Relaxed structures: InAl3N4

In InAl3N4, one N atom in 16 (site 2 of 8) was replaced by C or O. All runs used one cell of 32 atoms, in which the atoms and the lattice relaxed.

InAl3N4 (Pm), relaxed in r2SCAN:
{"group": "Pm", "cell": {"a": 7.565, "b": 3.196, "c": 7.654, "beta": 93.95}, "sites": [["Al", "1a", 0.4216, 0, 0.0895], ["Al", "1a", 0.8316, 0, 0.16], ["Al", "1b", 0.086, 0.5, 0.9309], ["Al", "1b", 0.1655, 0.5, 0.3163], ["Al", "1b", 0.5779, 0.5, 0.4068], ["Al", "1b", 0.672, 0.5, 0.8473], ["In", "1a", 0.3432, 0, 0.6688], ["In", "1a", 0.9108, 0, 0.5805], ["N", "1a", 0.0283, 0, 0.3316], ["N", "1a", 0.1028, 0, 0.8015], ["N", "1a", 0.5432, 0, 0.8823], ["N", "1a", 0.6118, 0, 0.2722], ["N", "1b", 0.2813, 0.5, 0.1039], ["N", "1b", 0.3513, 0.5, 0.4897], ["N", "1b", 0.7327, 0.5, 0.6121], ["N", "1b", 0.8601, 0.5, 0.0265]]}

InAl3N4 (Pm), relaxed in PBEsol:
{"group": "Pm", "cell": {"a": 7.57, "b": 3.2, "c": 7.652, "beta": 93.93}, "sites": [["Al", "1a", 0.4212, 0, 0.0895], ["Al", "1a", 0.8311, 0, 0.1599], ["Al", "1b", 0.0862, 0.5, 0.9306], ["Al", "1b", 0.1647, 0.5, 0.3168], ["Al", "1b", 0.578, 0.5, 0.4065], ["Al", "1b", 0.6722, 0.5, 0.8469], ["In", "1a", 0.3434, 0, 0.669], ["In", "1a", 0.9112, 0, 0.5809], ["N", "1a", 0.0278, 0, 0.3321], ["N", "1a", 0.1032, 0, 0.8009], ["N", "1a", 0.5433, 0, 0.882], ["N", "1a", 0.6114, 0, 0.272], ["N", "1b", 0.2813, 0.5, 0.1041], ["N", "1b", 0.3512, 0.5, 0.4906], ["N", "1b", 0.7336, 0.5, 0.6116], ["N", "1b", 0.8602, 0.5, 0.0265]]}

InAl3N4 (Pm), relaxed in r2SCAN+D4:
{"group": "Pm", "cell": {"a": 7.544, "b": 3.187, "c": 7.635, "beta": 93.95}, "sites": [["Al", "1a", 0.0861, 0, 0.9308], ["Al", "1a", 0.1653, 0, 0.3162], ["Al", "1a", 0.5778, 0, 0.4067], ["Al", "1a", 0.6721, 0, 0.8474], ["Al", "1b", 0.4216, 0.5, 0.0896], ["Al", "1b", 0.8314, 0.5, 0.1599], ["In", "1b", 0.3434, 0.5, 0.6689], ["In", "1b", 0.9109, 0.5, 0.5805], ["N", "1a", 0.2814, 0, 0.1039], ["N", "1a", 0.3511, 0, 0.4897], ["N", "1a", 0.7325, 0, 0.6121], ["N", "1a", 0.8602, 0, 0.0266], ["N", "1b", 0.0282, 0.5, 0.3316], ["N", "1b", 0.1029, 0.5, 0.8014], ["N", "1b", 0.5433, 0.5, 0.8825], ["N", "1b", 0.6118, 0.5, 0.2722]]}

InAl3N4 (Pm), relaxed in HSE06:
{"group": "Pm", "cell": {"a": 7.554, "b": 3.194, "c": 7.634, "beta": 94.01}, "sites": [["Al", "1a", 0.4216, 0, 0.0894], ["Al", "1a", 0.8316, 0, 0.16], ["Al", "1b", 0.0861, 0.5, 0.9306], ["Al", "1b", 0.1654, 0.5, 0.3164], ["Al", "1b", 0.5776, 0.5, 0.4067], ["Al", "1b", 0.6719, 0.5, 0.8471], ["In", "1a", 0.3429, 0, 0.6687], ["In", "1a", 0.9102, 0, 0.5807], ["N", "1a", 0.0282, 0, 0.3325], ["N", "1a", 0.1029, 0, 0.8006], ["N", "1a", 0.5429, 0, 0.8817], ["N", "1a", 0.6118, 0, 0.2723], ["N", "1b", 0.2815, 0.5, 0.104], ["N", "1b", 0.3513, 0.5, 0.4908], ["N", "1b", 0.7337, 0.5, 0.6119], ["N", "1b", 0.8603, 0.5, 0.0266]]}

InAl3N4 (Pm), relaxed in HSE12:
{"group": "Pm", "cell": {"a": 7.539, "b": 3.188, "c": 7.618, "beta": 94.03}, "sites": [["Al", "1a", 0.4216, 0, 0.0893], ["Al", "1a", 0.8317, 0, 0.1601], ["Al", "1b", 0.086, 0.5, 0.9305], ["Al", "1b", 0.1655, 0.5, 0.3164], ["Al", "1b", 0.5775, 0.5, 0.4068], ["Al", "1b", 0.6719, 0.5, 0.8471], ["In", "1a", 0.3428, 0, 0.6686], ["In", "1a", 0.9101, 0, 0.5806], ["N", "1a", 0.0283, 0, 0.3328], ["N", "1a", 0.1029, 0, 0.8004], ["N", "1a", 0.5428, 0, 0.8815], ["N", "1a", 0.6118, 0, 0.2723], ["N", "1b", 0.2815, 0.5, 0.104], ["N", "1b", 0.3513, 0.5, 0.491], ["N", "1b", 0.7338, 0.5, 0.612], ["N", "1b", 0.8603, 0.5, 0.0267]]}

C substituting for N (site 2 of 8) in InAl3N4 (Pm), 1 in 16, spin-polarized, relaxed in r2SCAN:
32
Lattice="0 -6.4397 0 7.6787 0 0.0143 -0.5761 -3.2199 7.5423" pbc="T T T"
In 3.184 -6.44 0.683
In 3.128 -3.22 0.693
N 7.401 -4.84 1.074
N 7.401 -1.599 1.074
Al 6.351 -6.44 1.288
Al 6.428 -3.22 1.332
N 2.811 -4.844 2.032
N 2.811 -1.596 2.032
Al 0.995 -4.847 2.492
Al 0.995 -1.593 2.492
N 5.363 -6.44 2.94
N 5.364 -3.22 2.926
Al 4.31 -4.834 3.18
Al 4.31 -1.606 3.18
N 0.64 -3.22 3.426
N 0.641 -6.44 3.469
Al 6.658 -6.44 4.389
Al 6.674 -3.22 4.364
N 3.545 -8.062 4.89
N 3.545 -4.817 4.89
In 2.184 -6.44 4.994
In 2.159 -3.22 4.959
N 6.476 -8.071 5.413
N 6.476 -4.809 5.413
Al 4.789 -8.111 6.294
Al 4.789 -4.768 6.294
N 0.961 -6.44 6.764
N 1.008 -3.22 6.772
Al 0.001 -8.055 6.888
Al 0.001 -4.824 6.888
C 4.478 -6.44 7.288
N 4.583 -3.22 7.345

C substituting for N (site 2 of 8) in InAl3N4 (Pm), 1 in 16, spin-polarized, relaxed in PBEsol (doubtful):
32
Lattice="0 -6.3843 0 7.6855 0 0.0239 -0.5673 -3.1922 7.611" pbc="T T T"
In 3.176 -6.384 0.676
In 3.159 -3.192 0.685
N 7.422 -4.803 1.104
N 7.422 -1.581 1.104
Al 6.359 -6.384 1.308
Al 6.386 -3.192 1.342
N 2.823 -4.801 2.044
N 2.823 -1.583 2.044
Al 0.998 -4.801 2.514
Al 0.998 -1.583 2.514
N 5.381 -6.384 2.973
N 5.387 -3.192 2.996
Al 4.324 -4.786 3.208
Al 4.324 -1.598 3.208
N 0.656 -6.384 3.512
N 0.651 -3.192 3.472
Al 6.676 -6.384 4.433
Al 6.685 -3.192 4.418
N 3.542 -7.996 4.918
N 3.542 -4.772 4.918
In 2.174 -6.384 5.049
In 2.145 -3.192 5.009
N 6.49 -7.995 5.481
N 6.49 -4.774 5.481
Al 4.786 -8.003 6.319
Al 4.786 -4.766 6.319
N 0.989 -6.384 6.833
N 1.025 -3.192 6.831
Al 0 -7.981 6.966
Al 0 -4.787 6.966
C 4.529 -6.384 7.431
N 4.578 -3.192 7.415

C substituting for N (site 2 of 8) in InAl3N4 (Pm), 1 in 16, spin-polarized, relaxed in r2SCAN+D4:
32
Lattice="0 -6.4227 0 7.6591 0 0.0138 -0.5751 -3.2114 7.5222" pbc="T T T"
In 3.177 -6.423 0.68
In 3.12 -3.211 0.691
N 7.382 -4.828 1.07
N 7.382 -1.595 1.07
Al 6.335 -6.423 1.285
Al 6.414 -3.211 1.332
N 2.803 -4.832 2.027
N 2.803 -1.591 2.027
Al 0.992 -4.835 2.485
Al 0.992 -1.588 2.485
N 5.349 -6.423 2.932
N 5.35 -3.211 2.918
Al 4.3 -4.821 3.172
Al 4.3 -1.602 3.172
N 0.636 -3.211 3.415
N 0.637 -6.423 3.459
Al 6.64 -6.423 4.378
Al 6.656 -3.211 4.353
N 3.535 -8.041 4.878
N 3.535 -4.804 4.878
In 2.152 -3.211 4.944
In 2.177 -6.423 4.978
N 6.459 -8.05 5.398
N 6.459 -4.796 5.398
Al 4.777 -8.09 6.278
Al 4.777 -4.756 6.278
N 0.959 -6.423 6.745
N 1.006 -3.211 6.752
Al 0.001 -8.034 6.87
Al 0.001 -4.812 6.87
C 4.466 -6.423 7.269
N 4.571 -3.211 7.326

C substituting for N (site 2 of 8) in InAl3N4 (Pm), 1 in 16, spin-polarized, relaxed in HSE06:
32
Lattice="0 -6.437 0 7.6574 0 0.0092 -0.5795 -3.2185 7.532" pbc="T T T"
In 3.173 -6.437 0.682
In 3.114 -3.218 0.699
N 7.379 -4.839 1.066
N 7.379 -1.598 1.066
Al 6.331 -6.437 1.282
Al 6.418 -3.218 1.335
N 2.803 -4.844 2.02
N 2.803 -1.593 2.02
Al 0.992 -4.847 2.489
Al 0.992 -1.59 2.489
N 5.346 -6.437 2.933
N 5.346 -3.218 2.917
Al 4.295 -4.832 3.176
Al 4.295 -1.605 3.176
N 0.639 -3.218 3.419
N 0.642 -6.437 3.467
Al 6.639 -6.437 4.379
Al 6.654 -3.218 4.354
N 3.523 -8.059 4.881
N 3.523 -4.815 4.881
In 2.176 -6.437 4.989
In 2.15 -3.219 4.95
N 6.454 -8.068 5.399
N 6.454 -4.806 5.399
Al 4.771 -8.11 6.28
Al 4.771 -4.764 6.28
N 0.96 -6.437 6.753
N 1.007 -3.218 6.758
Al -0.001 -8.052 6.878
Al -0.001 -4.822 6.878
C 4.452 -6.437 7.272
N 4.559 -3.219 7.332

C substituting for N (site 2 of 8) in InAl3N4 (Pm), 1 in 16, spin-polarized, relaxed in HSE12:
32
Lattice="0 -6.4249 0 7.6413 0 0.0081 -0.5794 -3.2125 7.518" pbc="T T T"
In 3.167 -6.425 0.681
In 3.105 -3.212 0.699
N 7.363 -4.83 1.063
N 7.363 -1.595 1.063
Al 6.318 -6.425 1.278
Al 6.408 -3.212 1.336
N 2.797 -4.835 2.014
N 2.797 -1.59 2.014
Al 0.99 -4.839 2.484
Al 0.99 -1.586 2.484
N 5.334 -6.425 2.926
N 5.334 -3.212 2.911
Al 4.285 -4.823 3.17
Al 4.285 -1.602 3.17
N 0.637 -3.212 3.413
N 0.641 -6.425 3.462
Al 6.639 -3.212 4.345
Al 6.624 -6.425 4.37
N 3.514 -8.044 4.871
N 3.514 -4.806 4.871
In 2.145 -3.212 4.94
In 2.171 -6.425 4.98
N 6.44 -8.053 5.388
N 6.44 -4.797 5.388
Al 4.76 -8.096 6.266
Al 4.76 -4.754 6.266
N 0.958 -6.425 6.74
N 1.006 -3.212 6.745
Al -0.002 -8.037 6.865
Al -0.002 -4.813 6.865
C 4.439 -6.425 7.257
N 4.547 -3.212 7.317

O substituting for N (site 2 of 8) in InAl3N4 (Pm), 1 in 16, spin-polarized, relaxed in r2SCAN:
32
Lattice="0 -6.3706 0 7.7564 0 0.0098 -0.5857 -3.1853 7.5189" pbc="T T T"
In 3.197 -6.371 0.667
In 3.107 -3.185 0.663
N 7.47 -4.796 1.073
N 7.47 -1.574 1.073
Al 6.414 -6.371 1.303
Al 6.495 -3.185 1.294
N 2.823 -4.792 2.049
N 2.823 -1.579 2.049
Al 0.992 -4.796 2.487
Al 0.992 -1.574 2.487
N 5.412 -6.371 2.935
N 5.41 -3.185 2.878
Al 4.341 -4.782 3.175
Al 4.341 -1.588 3.175
N 0.634 -3.185 3.432
N 0.635 -6.371 3.473
Al 6.72 -3.185 4.325
Al 6.724 -6.371 4.37
N 3.584 -7.956 4.899
N 3.584 -4.785 4.899
In 2.184 -3.185 4.945
In 2.173 -6.371 5.003
N 6.506 -7.99 5.39
N 6.506 -4.751 5.39
Al 4.841 -7.993 6.263
Al 4.841 -4.748 6.263
N 0.886 -6.371 6.719
N 1.004 -3.185 6.739
Al -0.033 -7.982 6.862
Al -0.033 -4.759 6.862
O 4.945 -6.371 7.212
N 4.624 -3.185 7.334

O substituting for N (site 2 of 8) in InAl3N4 (Pm), 1 in 16, spin-polarized, relaxed in PBEsol:
32
Lattice="0 -6.3848 0 7.7431 0 0.0157 -0.579 -3.1924 7.5292" pbc="T T T"
In 3.188 -6.385 0.666
In 3.114 -3.192 0.663
N 7.459 -4.805 1.078
N 7.459 -1.58 1.078
Al 6.405 -6.385 1.312
Al 6.483 -3.192 1.308
N 2.83 -4.802 2.042
N 2.83 -1.583 2.042
Al 0.997 -4.806 2.487
Al 0.997 -1.579 2.487
N 5.408 -6.385 2.947
N 5.406 -3.192 2.894
Al 4.341 -4.793 3.183
Al 4.341 -1.592 3.183
N 0.639 -3.192 3.435
N 0.639 -6.385 3.473
Al 6.712 -3.192 4.343
Al 6.714 -6.385 4.384
N 3.573 -7.975 4.908
N 3.573 -4.794 4.908
In 2.172 -6.385 4.998
In 2.18 -3.192 4.952
N 6.498 -8.004 5.407
N 6.498 -4.765 5.407
Al 4.827 -8.014 6.282
Al 4.827 -4.756 6.282
N 0.911 -6.385 6.729
N 1.009 -3.192 6.745
Al -0.023 -7.998 6.871
Al -0.023 -4.772 6.871
O 4.902 -6.385 7.243
N 4.617 -3.192 7.354

O substituting for N (site 2 of 8) in InAl3N4 (Pm), 1 in 16, spin-polarized, relaxed in r2SCAN+D4:
32
Lattice="0 -6.3537 0 7.7362 0 0.0097 -0.5842 -3.1768 7.4969" pbc="T T T"
In 3.189 -6.354 0.665
In 3.104 -3.177 0.658
N 7.45 -4.784 1.069
N 7.45 -1.57 1.069
Al 6.397 -6.354 1.3
Al 6.479 -3.177 1.291
N 2.816 -4.778 2.043
N 2.816 -1.576 2.043
Al 0.989 -4.784 2.478
Al 0.989 -1.57 2.478
N 5.398 -6.354 2.927
N 5.396 -3.177 2.869
Al 4.331 -4.769 3.167
Al 4.331 -1.584 3.167
N 0.631 -3.177 3.421
N 0.632 -6.354 3.462
Al 6.701 -3.177 4.312
Al 6.706 -6.354 4.358
N 3.575 -7.935 4.886
N 3.575 -4.772 4.886
In 2.178 -3.177 4.928
In 2.167 -6.354 4.987
N 6.489 -7.969 5.374
N 6.489 -4.738 5.374
Al 4.828 -7.972 6.247
Al 4.828 -4.736 6.247
N 0.884 -6.354 6.699
N 1.002 -3.177 6.718
Al -0.032 -7.961 6.841
Al -0.032 -4.746 6.841
O 4.931 -6.354 7.193
N 4.611 -3.177 7.314

O substituting for N (site 2 of 8) in InAl3N4 (Pm), 1 in 16, spin-polarized, relaxed in HSE06:
32
Lattice="0 -6.3655 0 7.7394 0 -0.0001 -0.594 -3.1827 7.5066" pbc="T T T"
In 3.188 -6.365 0.669
In 3.086 -3.183 0.662
N 7.453 -4.796 1.062
N 7.453 -1.57 1.062
Al 6.396 -6.365 1.293
Al 6.482 -3.183 1.279
N 2.811 -4.789 2.038
N 2.811 -1.577 2.038
Al 0.987 -4.795 2.484
Al 0.987 -1.571 2.484
N 5.395 -6.365 2.924
N 5.394 -3.183 2.863
Al 4.327 -4.778 3.165
Al 4.327 -1.588 3.165
N 0.633 -3.183 3.428
N 0.633 -6.365 3.474
Al 6.701 -3.183 4.306
Al 6.706 -6.365 4.358
N 3.562 -7.95 4.884
N 3.562 -4.781 4.884
In 2.174 -3.183 4.934
In 2.164 -6.365 5.001
N 6.484 -7.988 5.369
N 6.484 -4.743 5.369
Al 4.822 -7.984 6.247
Al 4.822 -4.747 6.247
N 0.87 -6.365 6.703
N 1.003 -3.183 6.725
Al -0.042 -7.978 6.849
Al -0.042 -4.753 6.849
O 4.96 -6.365 7.176
N 4.594 -3.183 7.316

O substituting for N (site 2 of 8) in InAl3N4 (Pm), 1 in 16, spin-polarized, relaxed in HSE12:
32
Lattice="0 -6.3532 0 7.7242 0 -0.0023 -0.595 -3.1766 7.4917" pbc="T T T"
In 3.182 -6.353 0.668
In 3.078 -3.177 0.661
N 7.438 -4.787 1.058
N 7.438 -1.566 1.058
Al 6.382 -6.353 1.289
Al 6.469 -3.177 1.274
N 2.804 -4.779 2.032
N 2.804 -1.574 2.032
Al 0.985 -4.786 2.48
Al 0.985 -1.567 2.48
N 5.383 -6.353 2.916
N 5.382 -3.177 2.854
Al 4.316 -4.769 3.158
Al 4.316 -1.585 3.158
N 0.632 -3.177 3.422
N 0.632 -6.353 3.469
Al 6.692 -6.353 4.348
Al 6.687 -3.177 4.294
N 3.552 -7.935 4.874
N 3.552 -4.772 4.874
In 2.169 -3.177 4.924
In 2.159 -6.353 4.993
N 6.47 -7.974 5.356
N 6.47 -4.733 5.356
Al 4.811 -7.968 6.232
Al 4.811 -4.738 6.232
N 0.866 -6.353 6.69
N 1.002 -3.177 6.711
Al -0.043 -7.963 6.836
Al -0.043 -4.744 6.836
O 4.953 -6.353 7.158
N 4.58 -3.177 7.299
